Y2InGa2P5 (I4mm)

Y2InGa2P5 was derived from Sc2InGa2N5 (I4mm; itself made from ScN by substitution) by replacing Sc by Y, then replacing N by P.

Method
We optimised the atoms and lattice with plane-wave r2SCAN in VASP, keeping the symmetry. For comparison we relaxed it with PBEsol (VASP) and the machine-learned potential MACE-MPA-0.

Computing times, on virtual CPUs of a shared Intel Xeon server
Method | k-points | One run
r2SCAN (VASP) | 8×8×8 | 2.8 min on 6 CPUs
PBEsol (VASP) | 8×8×8 | 2 min on 4 CPUs
OFR2 (VASP) | 8×8×8 | 2 min on 8 CPUs
HSE06 (VASP) | 4×4×4 | 20 min on 16 CPUs
MACE-MPA-0 | n/a | under 1 s on 1 CPU
One run is the wall time to compute the 10-atom cell from scratch, at fixed geometry with those k-points, plus any analysis of its bands, orbitals and charges, which differs between methods.

A machine-learned potential finds that this structure, once disturbed, distorts and gains at least 76 meV per atom. The formation energy's elemental references include orthorhombic P. The density of states is a broadened average over interpolated bands, and can be 20% or more from the value at the Fermi level itself.

Structure
The crystal is tetragonal (I4mm). Its primitive cell in POSCAR format:
Y2InGa2P5
1.0
0 -3.9066 0
-3.9066 0 0
1.9533 -1.9533 -13.3483
P Y Ga In
5 2 2 1
Direct
0.9056 0.0944 0.1888
0.3108 0.6892 0.3785
0.7005 0.2995 0.599
0.0947 0.9053 0.8107
0.4904 0.5096 0.0191
0.202 0.798 0.596
0.5928 0.4072 0.8143
0.9975 0.0025 0.0049
0.4016 0.5984 0.1967
0.804 0.196 0.392

Properties
Formation energy (eV/atom): r2SCAN gives −0.678, PBEsol gives −0.597, MACE-MPA-0 gives −0.590
Volume per atom (Å³): r2SCAN gives 20.37, PBEsol gives 19.77, MACE-MPA-0 gives 20.47
Density of states at E_F (states/eV per atom): r2SCAN gives 0.31, PBEsol gives 0.33

It has no band gap in r2SCAN, and the states at the Fermi level are mainly P p.

Stability
At 0 K, MACE-MPA-0 finds it unstable, with imaginary vibration at the zone centre (down to 155i cm⁻¹).